Relaxed structures: MnAlF5

In MnAlF5, one Mn atom in 6 was replaced by Li, Fe or Cu. All runs used one cell of 42 atoms, in which the atoms and the lattice relaxed.

Li substituting for Mn in MnAlF5 (Cmcm), 1 in 6, spin-polarized, relaxed in r2SCAN:
{"group": "C2/m", "cell": {"a": 9.751, "b": 10.706, "c": 9.437, "beta": 90.58}, "sites": [["Al", "4i", 0.2175, 0.5, 0.7564], ["Al", "8j", 0.2038, 0.1665, 0.7521], ["F", "4i", 0.0766, 0.5, 0.6176], ["F", "4i", 0.0779, 0.5, 0.8877], ["F", "4i", 0.1563, 0, 0.1139], ["F", "4i", 0.1651, 0, 0.388], ["F", "4i", 0.1801, 0, 0.7518], ["F", "8j", 0.0727, 0.1712, 0.6115], ["F", "8j", 0.0735, 0.1811, 0.8837], ["F", "8j", 0.1668, 0.3419, 0.1136], ["F", "8j", 0.1674, 0.3425, 0.3812], ["F", "8j", 0.2072, 0.3336, 0.7459], ["Li", "2a", 0, 0, 0], ["Mn", "2c", 0, 0, 0.5], ["Mn", "4g", 0, 0.3317, 0], ["Mn", "4h", 0, 0.338, 0.5]]}

Li substituting for Mn in MnAlF5 (Cmcm), 1 in 6, spin-polarized, relaxed in PBEsol:
{"group": "C2/m", "cell": {"a": 9.754, "b": 10.741, "c": 9.463, "beta": 90.54}, "sites": [["Al", "4i", 0.2182, 0.5, 0.7562], ["Al", "8j", 0.2048, 0.1667, 0.7518], ["F", "4i", 0.0776, 0.5, 0.6163], ["F", "4i", 0.0785, 0.5, 0.8875], ["F", "4i", 0.1548, 0, 0.1148], ["F", "4i", 0.1631, 0, 0.3886], ["F", "4i", 0.1803, 0, 0.7524], ["F", "8j", 0.0738, 0.1712, 0.6105], ["F", "8j", 0.0745, 0.1824, 0.8839], ["F", "8j", 0.165, 0.343, 0.3814], ["F", "8j", 0.1652, 0.3419, 0.114], ["F", "8j", 0.2089, 0.3336, 0.7442], ["Li", "2a", 0, 0, 0], ["Mn", "2c", 0, 0, 0.5], ["Mn", "4g", 0, 0.3317, 0], ["Mn", "4h", 0, 0.3382, 0.5]]}

Fe substituting for Mn in MnAlF5 (Cmcm), 1 in 6, spin-polarized, relaxed in r2SCAN:
{"group": "C2/m", "cell": {"a": 9.855, "b": 10.751, "c": 9.485, "beta": 90.14}, "sites": [["Al", "4i", 0.2065, 0.5, 0.7529], ["Al", "8j", 0.2049, 0.1662, 0.7504], ["F", "4i", 0.0738, 0.5, 0.6162], ["F", "4i", 0.0745, 0.5, 0.8871], ["F", "4i", 0.1658, 0, 0.1125], ["F", "4i", 0.1685, 0, 0.3802], ["F", "4i", 0.1954, 0, 0.7447], ["F", "8j", 0.0718, 0.1638, 0.8853], ["F", "8j", 0.0722, 0.1677, 0.6152], ["F", "8j", 0.1699, 0.3308, 0.3831], ["F", "8j", 0.1706, 0.3349, 0.1152], ["F", "8j", 0.1937, 0.3333, 0.7541], ["Fe", "2a", 0, 0, 0], ["Mn", "2c", 0, 0, 0.5], ["Mn", "4g", 0, 0.3315, 0], ["Mn", "4h", 0, 0.3339, 0.5]]}

Fe substituting for Mn in MnAlF5 (Cmcm), 1 in 6, spin-polarized, relaxed in PBEsol:
{"group": "C2/m", "cell": {"a": 9.849, "b": 10.782, "c": 9.507, "beta": 90.1}, "sites": [["Al", "4i", 0.2072, 0.5, 0.7527], ["Al", "8j", 0.206, 0.1661, 0.7504], ["F", "4i", 0.0746, 0.5, 0.6155], ["F", "4i", 0.0754, 0.5, 0.8877], ["F", "4i", 0.1638, 0, 0.1128], ["F", "4i", 0.1666, 0, 0.3804], ["F", "4i", 0.198, 0, 0.7445], ["F", "8j", 0.0731, 0.1633, 0.8861], ["F", "8j", 0.0733, 0.1673, 0.6147], ["F", "8j", 0.1677, 0.3303, 0.3833], ["F", "8j", 0.1681, 0.3343, 0.1154], ["F", "8j", 0.1946, 0.3333, 0.754], ["Fe", "2a", 0, 0, 0], ["Mn", "2c", 0, 0, 0.5], ["Mn", "4g", 0, 0.3313, 0], ["Mn", "4h", 0, 0.3337, 0.5]]}

Cu substituting for Mn in MnAlF5 (Cmcm), 1 in 6, spin-polarized, relaxed in r2SCAN:
{"group": "C2/m", "cell": {"a": 9.819, "b": 10.744, "c": 9.467, "beta": 90.48}, "sites": [["Al", "4i", 0.2102, 0.5, 0.7569], ["Al", "8j", 0.2041, 0.166, 0.7517], ["Cu", "2a", 0, 0, 0], ["F", "4i", 0.0754, 0.5, 0.887], ["F", "4i", 0.0788, 0.5, 0.616], ["F", "4i", 0.1625, 0, 0.3734], ["F", "4i", 0.1633, 0, 0.1038], ["F", "4i", 0.1887, 0, 0.7443], ["F", "8j", 0.0687, 0.1656, 0.8836], ["F", "8j", 0.074, 0.1707, 0.613], ["F", "8j", 0.168, 0.334, 0.3795], ["F", "8j", 0.1729, 0.3392, 0.1116], ["F", "8j", 0.1985, 0.3334, 0.7569], ["Mn", "2c", 0, 0, 0.5], ["Mn", "4g", 0, 0.3308, 0], ["Mn", "4h", 0, 0.3358, 0.5]]}

Cu substituting for Mn in MnAlF5 (Cmcm), 1 in 6, spin-polarized, relaxed in PBEsol:
{"group": "C2/m", "cell": {"a": 9.81, "b": 10.776, "c": 9.493, "beta": 90.41}, "sites": [["Al", "4i", 0.2127, 0.5, 0.7542], ["Al", "8j", 0.2052, 0.1664, 0.7513], ["Cu", "2a", 0, 0, 0], ["F", "4i", 0.0763, 0.5, 0.8857], ["F", "4i", 0.0783, 0.5, 0.6147], ["F", "4i", 0.1615, 0, 0.3805], ["F", "4i", 0.1624, 0, 0.1094], ["F", "4i", 0.1835, 0, 0.7487], ["F", "8j", 0.0722, 0.1765, 0.8833], ["F", "8j", 0.0752, 0.1716, 0.6111], ["F", "8j", 0.1653, 0.3397, 0.3807], ["F", "8j", 0.1681, 0.3407, 0.1136], ["F", "8j", 0.2051, 0.3338, 0.7492], ["Mn", "2c", 0, 0, 0.5], ["Mn", "4g", 0, 0.3322, 0], ["Mn", "4h", 0, 0.3361, 0.5]]}
